Relaxed structures: ScAgCuIn

Films of ScAgCuIn with (110) faces were cut to different thicknesses. Each has the bulk's composition, and bare surfaces. The in-plane lattice was held at the bulk's, and all atoms relaxed.

ScAgCuIn (F-43m), relaxed in r2SCAN+D3(BJ):
{"group": "F-43m", "cell": {"a": 6.519}, "sites": [["Ag", "4d", 0.25, 0.25, 0.75], ["Cu", "4c", 0.25, 0.25, 0.25], ["In", "4b", 0, 0, 0.5], ["Sc", "4a", 0, 0, 0]]}

The (110) surface of ScAgCuIn (F-43m), 6.9 Å film, relaxed in r2SCAN:
12
Lattice="6.566 0 0 0 4.6429 0 0 0 17.6056" pbc="T T F"
Ag 1.626 0 6.33
Sc 3.294 2.321 6.524
In 6.534 2.321 6.46
Cu 4.931 0 6.628
Sc 0.081 0 8.803
In 3.227 0 8.803
Cu 1.676 2.321 8.803
Ag 4.925 2.321 8.803
Cu 4.931 0 10.978
Sc 3.294 2.321 11.082
In 6.534 2.321 11.146
Ag 1.626 0 11.275

The (110) surface of ScAgCuIn (F-43m), 6.9 Å film, relaxed in PBEsol:
12
Lattice="6.513 0 0 0 4.6054 0 0 0 17.6056" pbc="T T F"
Ag 1.613 0 6.37
Sc 3.268 2.303 6.537
In 6.485 2.303 6.475
Cu 4.893 0 6.642
Sc 0.073 0 8.803
In 3.201 0 8.803
Cu 1.661 2.303 8.803
Ag 4.88 2.303 8.803
Cu 4.893 0 10.964
Sc 3.268 2.303 11.069
In 6.485 2.303 11.13
Ag 1.613 0 11.236

The (110) surface of ScAgCuIn (F-43m), 6.9 Å film, relaxed in r2SCAN+D3(BJ):
12
Lattice="6.5195 0 0 0 4.61 0 0 0 17.6056" pbc="T T F"
Ag 1.612 0 6.331
Sc 3.274 2.305 6.515
In 6.484 2.305 6.454
Cu 4.9 0 6.624
Sc 0.081 0 8.803
In 3.204 0 8.803
Cu 1.664 2.305 8.803
Ag 4.889 2.305 8.803
Cu 4.9 0 10.981
Sc 3.274 2.305 11.091
In 6.484 2.305 11.151
Ag 1.612 0 11.275

The (110) surface of ScAgCuIn (F-43m), 9.2 Å film, relaxed in r2SCAN:
16
Lattice="6.566 0 0 0 4.6429 0 0 0 19.9084" pbc="T T F"
Ag 1.699 0 6.357
Sc 3.318 2.321 6.438
In 6.56 2.321 6.489
Cu 4.856 0 6.628
Sc 0.023 0 8.746
In 3.244 0 8.847
Cu 1.697 2.321 8.775
Ag 4.867 2.321 8.78
Ag 1.584 0 11.128
Cu 4.98 0 11.133
In 6.527 2.321 11.062
Sc 3.306 2.321 11.162
Cu 1.573 2.321 13.281
In 3.277 0 13.419
Sc 0.035 0 13.47
Ag 4.982 2.321 13.552

The (110) surface of ScAgCuIn (F-43m), 9.2 Å film, relaxed in PBEsol:
16
Lattice="6.513 0 0 0 4.6054 0 0 0 19.9084" pbc="T T F"
Ag 1.688 0 6.427
Sc 3.292 2.303 6.442
In 0.001 2.303 6.502
Cu 4.813 0 6.671
Sc 0.018 0 8.775
Cu 1.686 2.303 8.757
Ag 4.823 2.303 8.762
In 3.217 0 8.878
In 6.474 2.303 11.031
Ag 1.567 0 11.147
Sc 3.275 2.303 11.134
Cu 4.943 0 11.151
Cu 1.556 2.303 13.238
In 3.257 0 13.406
Sc 0.035 0 13.467
Ag 4.945 2.303 13.481

The (110) surface of ScAgCuIn (F-43m), 9.2 Å film, relaxed in r2SCAN+D3(BJ):
16
Lattice="6.5195 0 0 0 4.61 0 0 0 19.9084" pbc="T T F"
Ag 1.673 0 6.371
Sc 3.297 2.305 6.436
In 6.507 2.305 6.481
Cu 4.84 0 6.633
Sc 0.023 0 8.763
In 3.221 0 8.844
Cu 1.679 2.305 8.775
Ag 4.838 2.305 8.78
Ag 1.578 0 11.129
Cu 4.939 0 11.133
Sc 3.283 2.305 11.145
In 6.48 2.305 11.064
Cu 1.58 2.305 13.275
In 3.248 0 13.427
Sc 0.037 0 13.473
Ag 4.932 2.305 13.537

The (110) surface of ScAgCuIn (F-43m), 11.5 Å film, relaxed in r2SCAN:
20
Lattice="6.566 0 0 0 4.6429 0 0 0 22.2112" pbc="T T F"
Ag 1.671 0 6.291
In 6.543 2.321 6.446
Sc 3.299 2.321 6.501
Cu 4.872 0 6.603
Sc 0.046 0 8.706
In 3.257 0 8.817
Cu 1.654 2.321 8.793
Ag 4.93 2.321 8.804
Ag 1.592 0 11.106
Cu 4.97 0 11.106
Sc 3.277 2.321 11.106
In 6.563 2.321 11.106
In 3.257 0 13.394
Cu 1.654 2.321 13.418
Ag 4.93 2.321 13.407
Sc 0.046 0 13.506
Cu 4.872 0 15.608
Sc 3.299 2.321 15.711
In 6.543 2.321 15.765
Ag 1.671 0 15.92

The (110) surface of ScAgCuIn (F-43m), 11.5 Å film, relaxed in PBEsol:
20
Lattice="6.513 0 0 0 4.6054 0 0 0 22.2112" pbc="T T F"
Ag 1.661 0 6.371
Sc 3.279 2.303 6.516
In 6.498 2.303 6.484
Cu 4.836 0 6.642
Sc 0.036 0 8.741
In 3.229 0 8.837
Cu 1.644 2.303 8.803
Ag 4.881 2.303 8.813
Ag 1.582 0 11.106
Cu 4.925 0 11.106
Sc 3.25 2.303 11.106
In 6.506 2.303 11.106
In 3.229 0 13.374
Cu 1.644 2.303 13.409
Ag 4.881 2.303 13.399
Sc 0.036 0 13.47
Cu 4.836 0 15.57
Sc 3.279 2.303 15.695
In 6.498 2.303 15.727
Ag 1.661 0 15.84

The (110) surface of ScAgCuIn (F-43m), 11.5 Å film, relaxed in r2SCAN+D3(BJ):
20
Lattice="6.5195 0 0 0 4.61 0 0 0 22.2112" pbc="T T F"
Ag 1.652 0 6.317
Sc 3.282 2.305 6.498
In 6.492 2.305 6.457
Cu 4.849 0 6.614
Sc 0.042 0 8.727
In 3.232 0 8.821
Cu 1.645 2.305 8.801
Ag 4.89 2.305 8.814
Ag 1.587 0 11.106
Cu 4.928 0 11.106
Sc 3.254 2.305 11.106
In 6.515 2.305 11.106
In 3.232 0 13.39
Cu 1.645 2.305 13.41
Ag 4.89 2.305 13.397
Sc 0.042 0 13.484
Cu 4.849 0 15.597
Sc 3.282 2.305 15.713
In 6.492 2.305 15.754
Ag 1.652 0 15.894

The (110) surface of ScAgCuIn (F-43m), 13.8 Å film, relaxed in r2SCAN:
24
Lattice="6.566 0 0 0 4.6429 0 0 0 24.514" pbc="T T F"
Ag 1.637 0 6.352
Sc 3.308 2.321 6.447
In 6.534 2.321 6.417
Cu 4.914 0 6.614
Cu 1.667 2.321 8.744
Sc 0.037 0 8.759
In 3.254 0 8.793
Ag 4.917 2.321 8.767
Ag 1.636 0 11.132
Cu 4.928 0 11.108
In 0.002 2.321 11.078
Sc 3.277 2.321 11.071
In 3.285 0 13.436
Sc 6.56 0 13.443
Cu 1.645 2.321 13.406
Ag 4.919 2.321 13.382
Ag 1.634 0 15.747
In 6.537 2.321 15.721
Cu 4.95 0 15.77
Sc 3.32 2.321 15.755
Cu 1.631 2.321 17.9
Sc 0.025 0 18.067
In 3.251 0 18.097
Ag 4.92 2.321 18.162

The (110) surface of ScAgCuIn (F-43m), 13.8 Å film, relaxed in PBEsol:
24
Lattice="6.513 0 0 0 4.6054 0 0 0 24.514" pbc="T T F"
Ag 1.632 0 6.429
Sc 3.283 2.303 6.478
In 6.49 2.303 6.46
Cu 4.871 0 6.665
Sc 0.032 0 8.797
In 3.228 0 8.833
Cu 1.657 2.303 8.759
Ag 4.87 2.303 8.78
Cu 4.885 0 11.13
In 0 2.303 11.076
Sc 3.25 2.303 11.079
Ag 1.623 0 11.15
In 3.257 0 13.438
Sc 6.506 0 13.435
Cu 1.629 2.303 13.384
Ag 4.88 2.303 13.364
Ag 1.614 0 15.734
Sc 3.289 2.303 15.717
In 6.484 2.303 15.681
Cu 4.913 0 15.755
Cu 1.614 2.303 17.849
Sc 0.026 0 18.036
In 3.233 0 18.054
Ag 4.889 2.303 18.085

The (110) surface of ScAgCuIn (F-43m), 13.8 Å film, relaxed in r2SCAN+D3(BJ):
24
Lattice="6.5195 0 0 0 4.61 0 0 0 24.514" pbc="T T F"
Ag 1.624 0 6.376
In 6.486 2.305 6.433
Sc 3.287 2.305 6.459
Cu 4.884 0 6.634
Sc 0.037 0 8.781
In 3.23 0 8.81
Cu 1.654 2.305 8.763
Ag 4.882 2.305 8.783
Ag 1.626 0 11.14
Cu 4.893 0 11.117
In 0.001 2.305 11.083
Sc 3.255 2.305 11.078
In 3.261 0 13.431
Sc 6.515 0 13.436
Cu 1.633 2.305 13.397
Ag 4.885 2.305 13.374
Ag 1.622 0 15.731
Sc 3.296 2.305 15.733
In 6.49 2.305 15.704
Cu 4.914 0 15.751
Cu 1.624 2.305 17.88
Sc 0.027 0 18.055
In 3.226 0 18.081
Ag 4.883 2.305 18.138
